Computed properties of C3ClN (P21/m)

The starting structure is a calculated one from the Materials Cloud three-dimensional crystals database, as copied in the data set Massive Atomic Diversity.

HSE06+D3: hybrid DFT (VASP), gave the structure
r2SCAN+D3(BJ): meta-GGA DFT (our DFT code), relaxed for itself
r2SCAN+rVV10+SOC: meta-GGA DFT (our DFT code), relaxed for itself

Computing times, on virtual CPUs of a shared AMD EPYC server
Method | k-points | One run
HSE06+D3 (VASP) | 3×2×2 | not given
r2SCAN+D3(BJ) (our DFT code) | 5×4×4 | 38 s on 1 CPU
r2SCAN+rVV10+SOC (our DFT code) | 5×4×4 | 51 s on 1 CPU
RS-DDH (VASP) | 3×2×2 | not given
HSE06+BSE (VASP) | 5×5×4 | not given
One run is the wall time to compute the 10-atom cell from scratch, at fixed geometry with those k-points, plus any analysis of its bands, orbitals and charges, which differs between methods. One run of RS-DDH (VASP) leaves out the run for its permittivity. Semilocal runs correct the energies, forces and stresses of HSE06+D3 (VASP) for a coarse k-mesh, and a single run's time leaves them out. The time of a method with +BSE in its name includes its semilocal bands and screening, but not the run whose gap it borrows.

The formation energy's elemental references include diamond-cubic C. HSE06+D3 (VASP): In tests on layered crystals, this functional mostly had a layer's own lattice within 1%, but put the layers 2 to 3% too far apart. The HSE06+D3 k-mesh is coarse, which can put its gap about 0.1 eV off.

The crystal is monoclinic (P21/m). Its primitive cell in extended XYZ format, in Å:
10
Lattice="5.0744 0 -0.1545 0 6.2618 0 -0.4322 0 5.9763" pbc="T T T"
C 0.095 1.565 1.342
C 4.548 4.696 4.48
C 3.438 1.565 3.079
C 1.204 4.696 2.743
C 4.352 1.565 2.076
C 0.291 4.696 3.746
N 2.659 1.565 3.939
N 1.983 4.696 1.883
Cl 1.175 1.565 0.167
Cl 3.467 4.696 5.655

Method | Band gap (eV) | Formation energy (eV/atom) | Volume per atom (Å³) | Harmonic-mean electron mass (m_e)
HSE06+D3 | 5.15 | n/a | 18.95 | n/a
r2SCAN+D3(BJ) | 3.97 | 0.615 | 17.32 | 1.176
r2SCAN+rVV10+SOC | 3.88 | 0.632 | 16.94 | 1.124

In HSE06+D3 the gap is indirect; the conduction edge is mainly C p and N p. The hybrid RS-DDH in the program VASP disagrees on the band gap, giving 6.68 eV. Local-orbital vdW-DF-C09 in the program SIESTA has no result, as its relaxation didn't settle in 14 steps. Local-orbital LDA in the program CP2K has no result, as its relaxation didn't settle in 14 steps. Excitons were added by the Bethe-Salpeter equation (HSE06+BSE, in VASP), on PBEsol bands moved rigidly to the gap of HSE06+D3. In tests, such excitons' binding energies lay up to 35% above those of published calculations. The ions are held still. In a polar crystal their screening weakens the real binding, at times severalfold if it is well under 1 eV. HSE06's gap is often 1 to 3 eV too narrow in a wide-gap crystal, and about 1 eV in a thin film, which puts the excitons too low by as much, and an index up to 15% too high. In HSE06+BSE, the lowest direct exciton's binding energy is 2.91 eV and the lowest bright exciton's energy is 4.36 eV. The binding energy counts from the smallest direct gap, and that exciton is dark or weak.

At 0 K, HSE06+D3 finds no imaginary vibration at the zone centre. In r2SCAN+D3(BJ) it is unstable against its elements.